Relaxed structures: HfZrO3Te

Sheets with different numbers of (001) layers were taken from layered HfZrO3Te, stacked as in the bulk. Indices refer to the conventional cell of the ordered crystal (Pmm2). Each sheet stands free in vacuum, and its atoms and in-plane lattice relaxed.

HfZrO3Te (Pmm2), relaxed in PBE+D3(BJ) (VASP):
{"group": "Pmm2", "cell": {"a": 3.254, "b": 3.99, "c": 8.146}, "sites": [["Hf", "1a", 0, 0, 0.9178], ["O", "1b", 0, 0.5, 0.8331], ["O", "1c", 0.5, 0, 0.05], ["O", "1c", 0.5, 0, 0.7156], ["Te", "1b", 0, 0.5, 0.35], ["Zr", "1d", 0.5, 0.5, 0.6336]]}

A sheet of HfZrO3Te (Pmm2), 1 layer, relaxed in PBE+D3(BJ) (VASP):
6
Lattice="3.9915 0 0 0 3.2327 0 0 0 18.6817" pbc="T T F"
O 0 1.616 6.468
Hf 0 0 7.562
O 1.996 0 8.245
O 0 1.616 9.217
Zr 1.996 1.616 9.885
Te 1.996 0 12.221

A sheet of HfZrO3Te (Pmm2), 2 layers, relaxed in PBE+D3(BJ) (VASP):
12
Lattice="3.9901 0 0 0 3.2408 0 0 0 26.9894" pbc="T T F"
O 0 1.62 6.516
Hf 0 0 7.606
O 1.995 0 8.292
O 0 1.62 9.258
Zr 1.995 1.62 9.928
Te 1.995 0 12.247
O 0 1.62 14.744
Hf 0 0 15.829
O 1.995 0 16.514
O 0 1.62 17.48
Zr 1.995 1.62 18.149
Te 1.995 0 20.479
